Relaxed structures from a DFT study of Ni on Al's site in Y3Al5O12 (Ia-3d)

They can include metastable forms and reference structures, such as a clean host or a free molecule. Learned potentials proposed many of the starting structures, and made any amorphous part.

A periodic cell (Al19NiO48Y12, charge -1, atomic moments summing to 1.9 μB), relaxed in r2SCAN:
80
Lattice="6.0052 6.0052 -6.0052 6.0052 6.0052 6.0052 6.0052 -6.0052 -6.0052" pbc="T T T"
O 11.631 0.699 -10.122
Al 10.504 0.011 -8.977
O 13.238 2.412 -8.637
O 9.354 1.214 -8.381
Al 12.015 3.005 -7.518
O 8.423 3.376 -7.215
O 7.79 -0.388 -6.609
O 6.706 -4.115 -6.388
O 11.411 1.783 -6.395
O 12.61 4.217 -6.377
Al 9.011 -1.511 -6.004
Al 6.007 0 -6.007
Y 9.004 1.494 -6.003
Al 9.041 4.497 -5.997
Y 15.045 4.516 -6.011
O 6.636 1.773 -5.636
O 10.224 -0.37 -5.41
O 13.784 6.377 -5.378
O 7.898 5.625 -5.308
O 8.419 -2.63 -4.782
O 14.415 2.636 -4.788
O 9.638 3.349 -4.793
Y 6.008 -3.035 -4.517
Al 5.997 2.971 -4.5
Y 12.015 2.997 -4.514
O 6.378 -0.597 -4.22
O 12.383 0.63 -4.233
O 11.623 5.404 -4.225
O 8.643 1.219 -3.605
O 15.389 4.797 -3.59
O 9.382 7.232 -3.593
O 4.793 2.375 -3.351
O 7.214 3.588 -3.378
O 13.23 8.408 -3.37
Al 3.004 -3.003 -3.005
Y 4.515 -0.003 -2.998
Al 7.518 -0.003 -3.007
Y 10.522 -0.003 -2.973
Al 3.004 3.003 -3.005
Al 9.009 3.003 -3.005
Y 7.495 6.009 -3.037
Al 10.501 6.009 -3.002
Y 13.505 6.008 -3.01
O 13.225 3.631 -2.658
O 4.788 -2.402 -2.638
O 10.804 2.418 -2.631
O 8.637 -1.226 -2.416
O 2.63 1.209 -2.419
O 9.375 4.787 -2.405
O 6.396 0.602 -1.784
O 5.635 5.376 -1.775
O 11.642 6.602 -1.79
Y 6.004 3.008 -1.495
Al 12.021 3.035 -1.509
Y 12.01 9.04 -1.49
O 8.381 2.657 -1.216
O 3.604 3.369 -1.221
O 9.599 8.636 -1.227
O 10.12 0.38 -0.702
O 4.234 -0.372 -0.63
O 7.795 6.376 -0.599
O 11.382 4.233 -0.373
Ni 0.001 0 -0.001
Al 6.007 0 -0.002
Y 2.972 1.489 0.001
Al 8.977 1.508 -0.012
Y 9.014 4.512 -0.005
Al 6.007 6.006 -0.001
Al 9.007 7.516 -0.005
O 5.409 1.788 0.369
O 6.607 4.223 0.387
O 11.312 10.121 0.379
O 10.229 6.393 0.6
O 9.594 2.63 1.206
Al 6.003 3.001 1.51
O 8.663 4.792 2.373
O 4.782 3.593 2.63
Al 3.004 3.003 3.001
Al 7.514 5.996 2.969
O 6.387 5.306 4.113

A periodic cell (Al19NiO48Y12, charge +1), relaxed in r2SCAN:
80
Lattice="6.0052 6.0052 -6.0052 6.0052 6.0052 6.0052 6.0052 -6.0052 -6.0052" pbc="T T T"
O 11.653 0.587 -10.249
Al 10.498 -0.025 -9.019
O 13.221 2.39 -8.639
O 9.392 1.214 -8.424
Al 12.007 3 -7.503
O 8.388 3.363 -7.233
O 7.795 -0.356 -6.614
O 6.596 -4.243 -6.364
O 11.405 1.79 -6.365
O 12.618 4.219 -6.378
Al 9.006 -1.494 -6.01
Al 6.006 0 -6.007
Y 9.014 1.503 -6.008
Al 8.999 4.492 -6.032
Y 14.984 4.489 -6.008
O 6.594 1.8 -5.638
O 10.225 -0.368 -5.402
O 7.769 5.65 -5.416
O 13.812 6.376 -5.419
O 8.398 -2.633 -4.798
O 14.402 2.624 -4.791
O 9.596 3.388 -4.794
Y 6.005 -2.975 -4.49
Al 6.033 3.016 -4.494
Y 12.01 3.009 -4.508
O 6.377 -0.607 -4.223
O 12.381 0.59 -4.208
O 11.656 5.401 -4.22
O 8.631 1.216 -3.617
O 15.373 4.781 -3.625
O 9.377 7.215 -3.617
O 4.793 2.418 -3.39
O 7.232 3.623 -3.361
O 13.226 8.396 -3.383
Y 4.506 0 -3.01
Al 7.501 0.004 -3.002
Y 10.496 0 -3.034
Al 3.004 3.005 -3.005
Al 9.009 3.003 -3.005
Y 7.519 6.005 -2.975
Al 10.516 6.003 -3.009
Y 13.513 6.007 -2.999
O 4.789 -2.39 -2.627
O 10.787 2.383 -2.646
O 13.224 3.591 -2.621
O 8.638 -1.209 -2.393
O 2.644 1.227 -2.386
O 9.387 4.791 -2.392
O 6.363 0.607 -1.792
O 5.636 5.415 -1.8
O 11.64 6.61 -1.787
Y 6.006 2.997 -1.503
Al 11.987 2.992 -1.516
Y 12.012 8.979 -1.519
O 8.423 2.618 -1.215
O 3.616 3.381 -1.218
O 9.62 8.638 -1.211
O 4.206 -0.369 -0.59
O 10.25 0.356 -0.591
O 7.792 6.375 -0.608
O 11.422 4.206 -0.373
Ni 0.002 -0.001 0
Al 6.007 0.001 -0.002
Y 3.033 1.517 -0.004
Al 9.021 1.514 0.024
Y 9.001 4.504 -0.002
Al 6.006 6.006 -0.002
Al 9.012 7.5 0.001
O 5.401 1.786 0.367
O 6.611 4.218 0.355
O 11.43 10.253 0.351
O 10.223 6.362 0.605
O 9.629 2.645 1.223
Al 6.008 3.006 1.492
O 8.624 4.794 2.414
O 4.796 3.615 2.63
Al 3.003 3.002 3
Al 9.008 3.004 3
Al 7.519 6.031 3.011
O 6.363 5.416 4.241

A periodic cell (Al19NiO48Y12, charge -3), relaxed in r2SCAN:
80
Lattice="6.0052 6.0052 -6.0052 6.0052 6.0052 6.0052 6.0052 -6.0052 -6.0052" pbc="T T T"
O 11.621 0.789 -10.053
Al 10.51 0.006 -8.991
O 13.228 2.419 -8.662
O 9.349 1.201 -8.377
Al 12.002 3.002 -7.55
O 8.509 3.354 -7.252
O 7.787 -0.397 -6.613
O 6.822 -3.982 -6.421
O 11.411 1.785 -6.415
O 12.563 4.217 -6.389
Y 14.957 4.527 -6.097
Al 9.017 -1.506 -6.013
Al 6.007 0.017 -6.007
Al 12.004 -0.001 -6.007
Y 8.998 1.486 -5.993
Al 9.013 4.49 -5.997
O 6.671 1.756 -5.617
Ni 6.345 5.061 -5.513
O 10.227 -0.364 -5.429
O 13.741 6.389 -5.352
O 8.047 5.715 -5.213
O 8.461 -2.618 -4.78
O 14.38 2.64 -4.803
O 9.638 3.341 -4.795
Y 6.023 -3.093 -4.573
Al 6.049 3.034 -4.509
Y 12.005 2.992 -4.515
O 6.381 -0.578 -4.226
O 12.372 0.66 -4.247
O 11.6 5.408 -4.231
O 8.688 1.202 -3.596
O 15.375 4.812 -3.593
O 9.4 7.246 -3.602
O 13.243 8.413 -3.378
O 4.823 2.39 -3.348
O 7.266 3.475 -3.263
Al 3.026 -3.008 -3.022
Y 4.523 0.01 -3.018
Al 7.531 0.006 -3.021
Al 9.031 2.988 -2.973
Al 15.031 3.023 -3.042
Y 7.481 6.007 -3.045
Al 10.495 6.024 -2.998
Y 13.507 6.02 -3.019
Y 10.558 -0.019 -2.887
O 4.8 -2.389 -2.675
O 13.222 3.671 -2.701
O 10.82 2.445 -2.62
O 2.647 1.224 -2.471
O 8.614 -1.247 -2.448
O 9.384 4.796 -2.394
O 6.405 0.593 -1.783
O 5.633 5.359 -1.773
O 11.652 6.599 -1.792
Y 6.006 3.01 -1.49
Al 12.047 3.081 -1.516
Y 12.062 9.099 -1.442
O 9.508 8.588 -1.284
O 8.393 2.673 -1.173
O 3.605 3.389 -1.244
O 9.99 0.359 -0.776
O 4.22 -0.373 -0.662
O 7.786 6.358 -0.577
O 11.356 4.259 -0.379
Al 5.975 0.007 0.001
Y 2.954 1.514 -0.031
Al 8.964 1.493 -0.001
Y 9.028 4.511 -0.007
Al 8.998 7.525 -0.012
O 10.952 9.872 0.333
O 5.401 1.797 0.37
O 6.598 4.226 0.402
O 10.23 6.415 0.596
O 9.59 2.618 1.208
Al 5.997 3.004 1.526
O 8.692 4.805 2.334
O 4.785 3.596 2.646
Al 7.527 6.005 2.928
Al 3.008 2.989 2.986
O 6.434 5.258 4.024

A periodic cell (Al19NiO48Y12, charge -2, atomic moments summing to 1.2 μB), relaxed in r2SCAN:
80
Lattice="6.0052 6.0052 -6.0052 6.0052 6.0052 6.0052 6.0052 -6.0052 -6.0052" pbc="T T T"
O 11.622 0.74 -10.056
Al 10.502 0.017 -8.95
O 13.248 2.435 -8.63
O 9.345 1.216 -8.366
Al 12.017 3.006 -7.519
O 8.428 3.391 -7.215
O 7.786 -0.394 -6.603
O 6.726 -4.078 -6.396
O 11.41 1.779 -6.409
O 12.605 4.218 -6.377
Al 9.01 -1.509 -6
Al 6.007 0.002 -6.005
Y 9.001 1.499 -6.003
Al 9.05 4.501 -5.994
Y 15.049 4.52 -6.008
O 6.641 1.767 -5.631
O 10.224 -0.372 -5.404
O 13.78 6.378 -5.374
O 7.915 5.619 -5.296
O 8.425 -2.623 -4.777
O 14.426 2.637 -4.786
O 9.639 3.353 -4.791
Y 6.012 -3.033 -4.517
Al 5.995 2.959 -4.494
Y 12.012 2.993 -4.515
O 12.395 0.647 -4.252
O 6.382 -0.591 -4.215
O 11.617 5.411 -4.227
O 8.642 1.223 -3.599
O 15.399 4.802 -3.582
O 9.379 7.229 -3.588
O 7.215 3.587 -3.383
O 13.231 8.414 -3.37
O 4.794 2.37 -3.341
Al 3.004 -3.001 -3.002
Y 4.514 0 -2.992
Al 7.521 0 -3.002
Y 10.532 -0.005 -2.977
Al 3.004 3.005 -3.002
Al 9.01 3.005 -3.003
Y 7.487 6.014 -3.027
Al 10.499 6.009 -3.002
Y 13.507 6.009 -3.011
O 13.225 3.64 -2.665
O 4.788 -2.405 -2.634
O 10.805 2.422 -2.622
O 8.64 -1.22 -2.416
O 2.62 1.208 -2.423
O 9.378 4.786 -2.406
O 6.403 0.598 -1.778
O 5.623 5.363 -1.752
O 11.638 6.599 -1.789
Y 6.008 3.017 -1.491
Al 12.024 3.051 -1.511
Y 12.008 9.041 -1.486
O 8.382 2.656 -1.214
O 3.593 3.372 -1.218
O 9.595 8.632 -1.227
O 10.105 0.39 -0.708
O 4.24 -0.369 -0.63
O 7.796 6.381 -0.6
O 11.379 4.243 -0.373
Ni 0.002 0.002 0
Al 6.008 0.002 0
Y 2.971 1.489 0.004
Al 8.97 1.508 -0.009
Y 9.019 4.51 -0.001
Al 6.007 6.008 0.001
Al 9.01 7.518 -0.004
O 5.415 1.791 0.372
O 6.61 4.231 0.405
O 11.293 10.089 0.392
O 10.234 6.403 0.599
O 9.591 2.618 1.212
Al 6.003 3.004 1.515
O 8.674 4.793 2.362
O 4.771 3.574 2.625
Al 7.517 5.993 2.945
Al 3.005 3.005 3.004
O 6.397 5.268 4.051

A periodic cell (Al19NiO48Y12, atomic moments summing to 1 μB), relaxed in r2SCAN:
80
Lattice="6.0052 6.0052 -6.0052 6.0052 6.0052 6.0052 6.0052 -6.0052 -6.0052" pbc="T T T"
O 11.644 0.7 -10.103
Al 10.499 0.006 -8.969
O 13.248 2.425 -8.617
O 9.357 1.217 -8.38
Al 12.014 3.011 -7.503
O 8.403 3.375 -7.227
O 7.792 -0.367 -6.604
O 6.618 -4.229 -6.373
O 11.404 1.79 -6.382
O 12.616 4.224 -6.369
Al 9.005 -1.502 -6.001
Al 6.008 0.002 -6.005
Y 9.006 1.505 -6.002
Al 9.002 4.501 -6.017
Y 15.019 4.508 -6
O 6.605 1.805 -5.641
O 10.222 -0.37 -5.398
O 7.787 5.64 -5.384
O 13.809 6.376 -5.405
O 8.392 -2.638 -4.794
O 14.417 2.638 -4.792
O 9.608 3.383 -4.792
Y 6.001 -3.018 -4.486
Al 6.022 3.015 -4.498
Y 12.013 3.005 -4.51
O 6.38 -0.593 -4.217
O 12.39 0.629 -4.24
O 11.644 5.408 -4.218
O 8.635 1.224 -3.612
O 15.386 4.796 -3.597
O 9.369 7.213 -3.61
O 4.795 2.41 -3.378
O 7.226 3.616 -3.363
O 13.228 8.403 -3.379
Al 3.005 -3.001 -3.003
Y 4.513 0.002 -3.008
Al 7.513 0.006 -3.001
Y 10.522 -0.011 -3.019
Al 3.004 3.004 -3.003
Al 9.01 3.005 -3.002
Y 7.494 6.021 -2.985
Al 10.507 6.004 -3.003
Y 13.51 6.007 -2.996
O 4.79 -2.394 -2.625
O 10.794 2.393 -2.643
O 13.223 3.6 -2.628
O 8.65 -1.204 -2.393
O 2.634 1.212 -2.409
O 9.383 4.786 -2.392
O 6.375 0.602 -1.786
O 5.628 5.378 -1.765
O 11.641 6.601 -1.787
Y 6.006 3.004 -1.496
Al 11.998 2.994 -1.507
Y 12.018 9.027 -1.517
O 8.412 2.626 -1.212
O 3.602 3.37 -1.214
O 9.628 8.646 -1.209
O 4.211 -0.366 -0.599
O 10.234 0.369 -0.619
O 7.797 6.378 -0.607
O 11.415 4.205 -0.363
Ni 0.002 0.003 0.001
Al 6.008 0.002 0
Y 3 1.503 -0.004
Al 9.018 1.507 0.013
Y 9.014 4.505 -0.002
Al 6.006 6.007 0
Al 9.015 7.51 -0.003
O 5.403 1.785 0.365
O 6.616 4.22 0.377
O 11.403 10.24 0.368
O 10.228 6.375 0.6
O 9.615 2.635 1.223
Al 6.006 2.999 1.497
O 8.662 4.791 2.378
O 4.773 3.585 2.613
Al 3.005 3.005 3.004
Al 7.519 6.002 2.964
O 6.376 5.313 4.101

A periodic cell (Al19NiO48Y12, atomic moments summing to 2.9 μB), relaxed in r2SCAN:
80
Lattice="6.0052 6.0052 -6.0052 6.0052 6.0052 6.0052 6.0052 -6.0052 -6.0052" pbc="T T T"
O 11.636 0.647 -10.181
Al 10.499 -0.003 -8.99
O 13.229 2.399 -8.645
O 9.369 1.215 -8.397
Al 12.015 3 -7.514
O 8.408 3.379 -7.219
O 7.79 -0.375 -6.612
O 6.666 -4.161 -6.381
O 11.41 1.785 -6.383
O 12.614 4.215 -6.377
Al 9.008 -1.501 -6.008
Al 6.006 0 -6.007
Y 9.003 1.494 -6.01
Al 9.035 4.496 -6.005
Y 15.007 4.497 -6.007
O 6.621 1.781 -5.638
O 10.224 -0.366 -5.408
O 13.79 6.375 -5.392
O 7.865 5.638 -5.342
O 8.41 -2.631 -4.79
O 14.41 2.63 -4.788
O 9.626 3.357 -4.794
Y 6.012 -2.991 -4.511
Al 6.008 2.979 -4.497
Y 12.015 2.998 -4.506
O 6.375 -0.599 -4.218
O 12.378 0.61 -4.219
O 11.632 5.4 -4.222
O 8.639 1.216 -3.607
O 15.383 4.793 -3.605
O 9.382 7.229 -3.603
O 4.794 2.387 -3.362
O 7.221 3.602 -3.378
O 13.227 8.407 -3.372
Al 3.004 -3.002 -3.005
Y 4.508 0 -3
Al 7.511 -0.002 -3.004
Y 10.502 -0.002 -3.01
Al 3.004 3.003 -3.004
Al 9.01 3.003 -3.004
Y 7.52 6.007 -2.998
Al 10.506 6.008 -3.005
Y 13.506 6.006 -3.008
O 4.793 -2.402 -2.639
O 10.798 2.402 -2.63
O 13.225 3.619 -2.644
O 8.636 -1.223 -2.406
O 2.635 1.214 -2.402
O 9.379 4.789 -2.401
O 6.385 0.605 -1.787
O 5.642 5.397 -1.79
O 11.642 6.606 -1.79
Y 6.004 3.009 -1.499
Al 12.01 3.026 -1.51
Y 12.006 8.997 -1.502
O 8.392 2.647 -1.215
O 3.608 3.377 -1.22
O 9.608 8.638 -1.219
O 10.153 0.366 -0.666
O 4.229 -0.37 -0.618
O 7.795 6.374 -0.601
O 11.397 4.226 -0.371
Ni 0.002 0 -0.002
Al 6.006 0 -0.001
Y 3.012 1.508 -0.001
Al 8.984 1.509 -0.004
Y 9.015 4.511 0
Al 6.007 6.006 -0.001
Al 9.01 7.508 -0.001
O 5.404 1.791 0.367
O 6.609 4.221 0.375
O 11.353 10.165 0.372
O 10.228 6.382 0.604
O 9.611 2.626 1.211
Al 6.004 3.005 1.505
O 8.649 4.79 2.387
O 4.789 3.608 2.635
Al 3.004 3.003 3.001
Al 7.52 6.009 2.981
O 6.384 5.358 4.172

A periodic cell (Al19NiO48Y12, charge -1, atomic moments summing to 1.9 μB), relaxed in r2SCAN:
80
Lattice="6.0052 6.0052 -6.0052 6.0052 6.0052 6.0052 6.0052 -6.0052 -6.0052" pbc="T T T"
O 11.635 0.595 -10.234
Al 10.511 0 -9.01
O 13.198 2.42 -8.64
O 9.387 1.226 -8.414
Al 11.993 3.004 -7.509
O 8.412 3.369 -7.222
O 7.823 -0.372 -6.59
O 6.603 -4.218 -6.373
O 11.393 1.802 -6.363
O 12.639 4.213 -6.412
Al 9.028 -1.502 -6.004
Al 6.03 0.011 -6.003
Al 12.013 0.009 -6.002
Y 9.005 1.504 -6.01
Al 9.009 4.5 -6.002
Y 15.012 4.505 -6.003
Al 12.034 5.994 -6.008
O 6.633 1.793 -5.601
O 10.234 -0.363 -5.394
O 7.779 5.617 -5.425
O 13.825 6.377 -5.425
O 8.381 -2.599 -4.796
O 14.415 2.638 -4.791
O 9.602 3.376 -4.777
Y 6.006 -3.005 -4.51
Al 5.984 3.002 -4.505
Y 12.013 3.045 -4.498
O 11.783 5.33 -4.265
O 6.369 -0.601 -4.212
O 12.378 0.606 -4.213
O 9.234 7.266 -3.682
O 8.645 1.206 -3.607
O 15.39 4.781 -3.598
O 4.779 2.39 -3.367
O 7.19 3.583 -3.375
O 13.241 8.427 -3.392
Al 8.987 -3.002 -3.014
Y 4.494 -0.001 -3.005
Al 7.508 -0.002 -3.003
Y 10.516 -0.001 -3.002
Al 3.001 2.999 -2.993
Al 8.982 2.997 -2.994
Y 7.526 6.002 -3.004
Ni 10.51 6.003 -2.992
Y 13.493 6.008 -3.001
O 4.782 -2.39 -2.639
O 10.788 2.41 -2.628
O 13.24 3.586 -2.613
O 8.646 -1.211 -2.403
O 2.635 1.21 -2.399
O 9.224 4.738 -2.323
O 6.368 0.599 -1.795
O 5.628 5.411 -1.778
O 11.797 6.691 -1.738
Y 6.008 3.005 -1.501
Al 12.008 3.007 -1.498
Y 12.012 8.971 -1.507
O 8.38 2.595 -1.211
O 3.623 3.359 -1.202
O 9.603 8.637 -1.228
O 4.226 -0.378 -0.595
O 10.234 0.364 -0.614
O 7.78 6.394 -0.584
O 11.417 4.232 -0.373
Y 3.003 1.493 0.038
Al 9.027 1.499 -0.002
Y 9.01 4.509 -0.041
Al 9.011 7.511 -0.005
Al 12.013 12.001 -0.007
O 5.409 1.773 0.373
O 6.603 4.218 0.364
O 11.391 10.21 0.355
O 10.232 6.382 0.593
O 9.627 2.644 1.201
Al 6.005 2.998 1.496
O 8.64 4.795 2.396
O 4.785 3.596 2.625
Al 9.008 3.008 2.992
Al 7.507 6.005 3.001
O 6.373 5.401 4.209

A periodic cell (Al19NiO48Y12, charge +1, atomic moments summing to 3.7 μB), relaxed in r2SCAN:
80
Lattice="6.0052 6.0052 -6.0052 6.0052 6.0052 6.0052 6.0052 -6.0052 -6.0052" pbc="T T T"
O 11.65 0.61 -10.214
Al 10.51 0 -9.009
Al 9.008 2.997 -9.001
O 13.238 2.401 -8.636
O 9.37 1.205 -8.398
Al 12.011 3.003 -7.506
O 8.405 3.379 -7.218
O 7.779 -0.375 -6.608
O 6.607 -4.212 -6.381
O 11.415 1.774 -6.387
O 12.606 4.224 -6.366
Al 6.006 -5.995 -6.001
Al 9.009 -1.503 -6.007
Al 6.013 -0.021 -5.956
Y 9.012 1.499 -6.017
Al 9.014 4.505 -5.996
Y 15.016 4.506 -5.995
O 6.6 1.781 -5.646
O 10.224 -0.371 -5.408
O 7.801 5.644 -5.39
O 13.784 6.38 -5.404
O 8.417 -2.643 -4.785
O 14.411 2.626 -4.795
O 9.623 3.367 -4.79
Y 6.003 -3.013 -4.501
Al 6.005 3.002 -4.506
Y 12.027 2.951 -4.511
O 6.378 -0.62 -4.205
O 12.382 0.6 -4.223
O 11.651 5.379 -4.242
O 8.638 1.202 -3.624
O 15.375 4.8 -3.614
O 9.366 7.246 -3.624
O 4.789 2.403 -3.375
O 7.233 3.604 -3.377
O 13.22 8.392 -3.365
Al 9.003 -2.955 -2.98
Y 4.5 0 -3.003
Al 7.509 0 -3.004
Y 10.514 0 -3.004
Al 9.002 2.955 -3.027
Al 15.013 3.008 -3.012
Y 7.496 6.006 -3.004
Ni 10.509 6.005 -3.004
Y 13.523 6.005 -3.004
O 4.789 -2.404 -2.632
O 10.794 2.398 -2.64
O 13.22 3.618 -2.642
O 8.638 -1.203 -2.384
O 2.631 1.217 -2.403
O 9.366 4.765 -2.382
O 6.378 0.62 -1.802
O 5.645 5.395 -1.799
O 11.651 6.631 -1.764
Y 6.003 3.012 -1.505
Al 12.004 3.013 -1.505
Y 12.027 9.059 -1.497
O 8.416 2.642 -1.222
O 3.602 3.382 -1.228
O 9.622 8.643 -1.217
O 4.221 -0.365 -0.604
O 10.224 0.371 -0.6
O 7.801 6.366 -0.618
O 11.396 4.221 -0.368
Al 6.013 0.021 -0.05
Y 2.986 1.507 -0.052
Al 9.009 1.503 -0.001
Y 8.99 4.498 0.05
Al 6.005 5.996 -0.006
Al 9.014 7.505 -0.011
O 5.39 1.784 0.366
O 6.606 4.212 0.374
O 11.414 10.236 0.379
O 10.226 6.37 0.602
O 9.608 2.623 1.226
Al 5.999 2.992 1.503
O 8.636 4.788 2.402
O 4.789 3.607 2.638
Al 7.505 6.005 3.002
O 6.377 5.405 4.221

A periodic cell (Al19NiO48Y12, charge +3), relaxed in r2SCAN:
80
Lattice="6.0052 6.0052 -6.0052 6.0052 6.0052 6.0052 6.0052 -6.0052 -6.0052" pbc="T T T"
O 11.646 0.629 -10.207
Al 10.509 0 -9.008
Al 9.011 2.992 -8.981
O 13.259 2.412 -8.621
O 9.374 1.2 -8.381
Al 12.012 3.011 -7.489
O 8.402 3.384 -7.207
O 7.756 -0.39 -6.598
O 6.613 -4.203 -6.386
O 11.426 1.756 -6.398
O 12.571 4.249 -6.319
Al 6.001 -5.978 -5.995
Al 9.008 -1.519 -6
Y 9.019 1.495 -6.024
Al 9.019 4.508 -5.988
Y 15.024 4.511 -5.988
Al 6.003 -0.056 -5.914
O 6.566 1.756 -5.694
O 10.216 -0.38 -5.413
O 7.806 5.657 -5.368
O 13.763 6.395 -5.413
O 8.447 -2.686 -4.761
O 14.407 2.621 -4.806
O 9.643 3.366 -4.79
Y 5.995 -3.021 -4.496
Y 12.042 2.884 -4.509
Al 6.007 2.995 -4.523
O 6.384 -0.645 -4.193
O 12.384 0.585 -4.232
O 11.618 5.436 -4.19
O 8.631 1.189 -3.65
O 15.38 4.804 -3.631
O 9.4 7.2 -3.566
O 4.798 2.406 -3.384
O 7.253 3.593 -3.391
O 13.212 8.373 -3.35
Al 9.011 2.909 -3.06
Y 4.501 -0.001 -3.002
Al 7.507 0.001 -3.003
Y 10.514 0.001 -3.003
Al 15.016 3.013 -3.031
Y 7.455 6.004 -3.004
Ni 10.506 6.004 -3.003
Y 13.567 6.006 -3.005
Al 9.011 -2.908 -2.947
O 13.212 3.638 -2.657
O 4.798 -2.406 -2.623
O 10.8 2.388 -2.647
O 8.632 -1.188 -2.357
O 2.63 1.227 -2.419
O 9.401 4.808 -2.442
O 6.384 0.645 -1.813
O 5.64 5.375 -1.805
O 11.618 6.573 -1.818
Y 5.996 3.019 -1.509
Al 12.002 3.019 -1.508
Y 12.042 9.127 -1.5
O 8.446 2.686 -1.247
O 3.591 3.391 -1.246
O 9.643 8.644 -1.218
O 4.215 -0.356 -0.61
O 10.217 0.38 -0.594
O 7.807 6.354 -0.64
O 11.377 4.219 -0.368
Al 6.003 0.055 -0.09
Y 2.971 1.504 -0.116
Al 9.008 1.518 -0.008
Al 6.001 5.978 -0.012
Al 9.019 7.502 -0.019
Y 8.975 4.501 0.115
O 5.372 1.786 0.367
O 6.613 4.204 0.379
O 11.425 10.254 0.39
O 10.22 6.361 0.609
O 9.596 2.614 1.244
Al 5.997 2.987 1.506
O 8.635 4.778 2.417
O 4.794 3.618 2.645
Al 7.506 6.006 3.001
O 6.379 5.42 4.229

A periodic cell (Al19NiO48Y12, charge +3, atomic moments summing to 1.8 μB), relaxed in r2SCAN:
80
Lattice="6.0052 6.0052 -6.0052 6.0052 6.0052 6.0052 6.0052 -6.0052 -6.0052" pbc="T T T"
O 11.641 0.629 -10.215
Al 10.512 0 -9.009
Al 9.011 2.991 -8.987
O 13.248 2.411 -8.614
O 9.383 1.207 -8.384
Al 12.008 3.013 -7.485
O 8.404 3.386 -7.209
O 7.769 -0.392 -6.594
O 6.607 -4.201 -6.393
O 11.419 1.763 -6.39
O 12.576 4.246 -6.32
Al 5.999 -5.985 -5.994
Al 9.014 -1.52 -5.995
Y 9.019 1.495 -6.025
Al 9.017 4.515 -5.991
Y 15.023 4.51 -5.987
Al 6.014 -0.049 -5.919
O 6.571 1.758 -5.692
O 10.221 -0.38 -5.405
O 7.802 5.66 -5.383
O 13.775 6.397 -5.418
O 8.443 -2.688 -4.763
O 14.41 2.619 -4.803
O 9.637 3.374 -4.789
Y 5.997 -3.022 -4.493
Y 12.04 2.898 -4.509
Al 6.003 2.992 -4.528
O 6.383 -0.646 -4.196
O 12.382 0.586 -4.23
O 11.652 5.45 -4.178
O 8.629 1.194 -3.645
O 15.388 4.798 -3.629
O 9.369 7.187 -3.555
O 4.794 2.397 -3.389
O 7.243 3.594 -3.398
O 13.217 8.379 -3.352
Al 9.005 2.919 -3.055
Al 9.005 -2.918 -2.952
Y 4.502 0 -3.003
Al 7.505 0 -3.003
Y 10.509 0.001 -3.003
Al 15.016 3.014 -3.025
Y 7.45 6.005 -3.004
Ni 10.508 6.004 -3.003
Y 13.574 6.006 -3.005
O 13.216 3.632 -2.655
O 4.794 -2.397 -2.618
O 10.792 2.393 -2.649
O 8.629 -1.193 -2.362
O 2.63 1.226 -2.415
O 9.367 4.823 -2.449
O 6.383 0.646 -1.811
O 5.636 5.376 -1.798
O 11.653 6.56 -1.83
Y 5.997 3.021 -1.513
Al 12 3.02 -1.518
Y 12.04 9.112 -1.499
O 8.442 2.688 -1.243
O 3.598 3.384 -1.241
O 9.637 8.636 -1.218
O 4.223 -0.355 -0.607
O 10.221 0.38 -0.602
O 7.802 6.351 -0.623
O 11.378 4.222 -0.377
Al 6.014 0.049 -0.087
Y 2.974 1.503 -0.103
Al 9.013 1.52 -0.012
Al 5.998 5.985 -0.013
Al 9.017 7.495 -0.015
Y 8.979 4.502 0.101
O 5.373 1.783 0.376
O 6.607 4.201 0.386
O 11.419 10.248 0.382
O 10.228 6.359 0.605
O 9.604 2.621 1.238
Al 5.994 2.985 1.516
O 8.635 4.779 2.412
O 4.788 3.613 2.648
Al 7.507 6.005 3.001
O 6.378 5.419 4.228

A periodic cell (Al19NiO48Y12, charge +3, atomic moments summing to 3.8 μB), relaxed in r2SCAN:
80
Lattice="6.0052 6.0052 -6.0052 6.0052 6.0052 6.0052 6.0052 -6.0052 -6.0052" pbc="T T T"
O 11.643 0.615 -10.217
Al 10.505 0 -9.009
Al 9.014 2.997 -8.987
O 13.248 2.395 -8.639
O 9.368 1.207 -8.385
Al 12.017 3.003 -7.514
O 8.403 3.382 -7.206
O 7.769 -0.367 -6.605
O 6.605 -4.202 -6.383
O 11.419 1.767 -6.4
O 12.603 4.223 -6.367
Al 6.003 -5.987 -6.001
Al 9.006 -1.5 -6.008
Y 9.012 1.504 -6.008
Al 9.019 4.517 -5.993
Y 15.017 4.503 -6.003
Al 6.014 -0.025 -5.923
O 6.598 1.781 -5.645
O 10.222 -0.367 -5.41
O 7.81 5.662 -5.376
O 13.773 6.372 -5.407
O 8.421 -2.647 -4.788
O 14.408 2.624 -4.806
O 9.633 3.383 -4.777
Y 6.003 -3.011 -4.496
Y 12.038 2.92 -4.518
Al 6.012 3.003 -4.499
O 11.619 5.407 -4.251
O 6.379 -0.631 -4.203
O 12.385 0.596 -4.228
O 8.636 1.201 -3.627
O 15.373 4.799 -3.626
O 9.393 7.254 -3.607
O 4.792 2.403 -3.379
O 7.243 3.609 -3.372
O 13.212 8.378 -3.351
Al 8.997 -2.93 -2.982
Y 4.505 0 -3.003
Al 7.506 0 -3.004
Y 10.511 0.001 -3.003
Al 8.997 2.93 -3.025
Y 7.47 6.005 -3.005
Ni 10.505 6.005 -3.004
Y 13.548 6.005 -3.004
O 13.212 3.632 -2.657
O 4.79 -2.403 -2.628
O 10.794 2.386 -2.639
O 8.637 -1.2 -2.381
O 2.63 1.225 -2.408
O 9.393 4.757 -2.399
O 6.38 0.63 -1.805
O 5.639 5.391 -1.796
O 11.619 6.604 -1.755
Y 6.003 3.009 -1.509
Al 12.003 3.016 -1.511
Y 12.037 9.09 -1.489
O 8.421 2.647 -1.219
O 3.597 3.395 -1.242
O 9.632 8.628 -1.231
O 4.223 -0.359 -0.618
O 10.222 0.367 -0.597
O 7.81 6.348 -0.631
O 11.388 4.23 -0.378
Al 6.014 0.024 -0.084
Y 2.976 1.517 -0.086
Al 9.006 1.499 0.001
Al 6.004 5.986 -0.006
Al 9.02 7.494 -0.013
Y 8.981 4.488 0.083
O 5.382 1.775 0.377
O 6.606 4.202 0.376
O 11.419 10.242 0.392
O 10.229 6.364 0.616
O 9.602 2.61 1.239
Al 5.998 2.988 1.509
O 8.635 4.78 2.405
O 4.789 3.62 2.637
Al 7.509 6.005 3.002
Al 9.015 9.013 2.979
O 6.381 5.409 4.225
